Relaxed structures: Pt2CuIn

In Pt2CuIn, every Pt atom was replaced by Ga, Ag or Pb. Each began in the structure of Pt2CuIn, and the atoms and the lattice relaxed within its symmetry.

Pt2CuIn (P4/mmm), relaxed in PBEsol (VASP):
{"group": "P4/mmm", "cell": {"a": 4.009, "c": 3.779}, "sites": [["Cu", "1a", 0, 0, 0], ["In", "1c", 0.5, 0.5, 0], ["Pt", "2e", 0, 0.5, 0.5]]}

Pt2CuIn (P4/mmm), relaxed in LDA (Quantum ESPRESSO):
{"group": "P4/mmm", "cell": {"a": 3.973, "c": 3.734}, "sites": [["Cu", "1a", 0, 0, 0], ["In", "1c", 0.5, 0.5, 0], ["Pt", "2e", 0, 0.5, 0.5]]}

Pt2CuIn (P4/mmm), relaxed in vdW-DF-C09 (SIESTA):
{"group": "P4/mmm", "cell": {"a": 4.021, "c": 3.806}, "sites": [["Cu", "1a", 0, 0, 0], ["In", "1c", 0.5, 0.5, 0], ["Pt", "2e", 0, 0.5, 0.5]]}

Ga2CuIn (P4/mmm), unstable to distortion according to a learned potential, relaxed in LDA (Quantum ESPRESSO):
{"group": "P4/mmm", "cell": {"a": 3.992, "c": 4.186}, "sites": [["Cu", "1a", 0, 0, 0], ["Ga", "2e", 0, 0.5, 0.5], ["In", "1c", 0.5, 0.5, 0]]}

Ga2CuIn (P4/mmm), unstable to distortion according to a learned potential, relaxed in vdW-DF-C09 (SIESTA):
{"group": "P4/mmm", "cell": {"a": 4.108, "c": 4.253}, "sites": [["Cu", "1a", 0, 0, 0], ["Ga", "2e", 0, 0.5, 0.5], ["In", "1c", 0.5, 0.5, 0]]}

Ag2CuIn (P4/mmm), relaxed in LDA (Quantum ESPRESSO):
{"group": "P4/mmm", "cell": {"a": 3.919, "c": 4.113}, "sites": [["Ag", "2e", 0, 0.5, 0.5], ["Cu", "1a", 0, 0, 0], ["In", "1c", 0.5, 0.5, 0]]}

Ag2CuIn (P4/mmm), relaxed in vdW-DF-C09 (SIESTA):
{"group": "P4/mmm", "cell": {"a": 3.989, "c": 4.225}, "sites": [["Ag", "2e", 0, 0.5, 0.5], ["Cu", "1a", 0, 0, 0], ["In", "1c", 0.5, 0.5, 0]]}

Pb2CuIn (P4/mmm), unstable to distortion according to a learned potential, relaxed in LDA (Quantum ESPRESSO):
{"group": "P4/mmm", "cell": {"a": 4.686, "c": 4.198}, "sites": [["Cu", "1a", 0, 0, 0], ["In", "1c", 0.5, 0.5, 0], ["Pb", "2e", 0, 0.5, 0.5]]}

Pb2CuIn (P4/mmm), unstable to distortion according to a learned potential, relaxed in vdW-DF-C09 (SIESTA):
{"group": "P4/mmm", "cell": {"a": 4.662, "c": 4.482}, "sites": [["Cu", "1a", 0, 0, 0], ["In", "1c", 0.5, 0.5, 0], ["Pb", "2e", 0, 0.5, 0.5]]}

Pb2CuIn (P4/mmm), held on the lattice of Pt2CuIn, relaxed in PBEsol (VASP):
{"group": "P4/mmm", "cell": {"a": 4.009, "c": 3.779}, "sites": [["Cu", "1a", 0, 0, 0], ["In", "1c", 0.5, 0.5, 0], ["Pb", "2e", 0, 0.5, 0.5]]}

Pb2CuIn (P4/mmm), held on the lattice of Pt2CuIn, relaxed in LDA (Quantum ESPRESSO):
{"group": "P4/mmm", "cell": {"a": 3.974, "c": 3.734}, "sites": [["Cu", "1a", 0, 0, 0], ["In", "1c", 0.5, 0.5, 0], ["Pb", "2e", 0, 0.5, 0.5]]}

Pb2CuIn (P4/mmm), held on the lattice of Pt2CuIn, relaxed in vdW-DF-C09 (SIESTA):
{"group": "P4/mmm", "cell": {"a": 4.021, "c": 3.806}, "sites": [["Cu", "1a", 0, 0, 0], ["In", "1c", 0.5, 0.5, 0], ["Pb", "2e", 0, 0.5, 0.5]]}
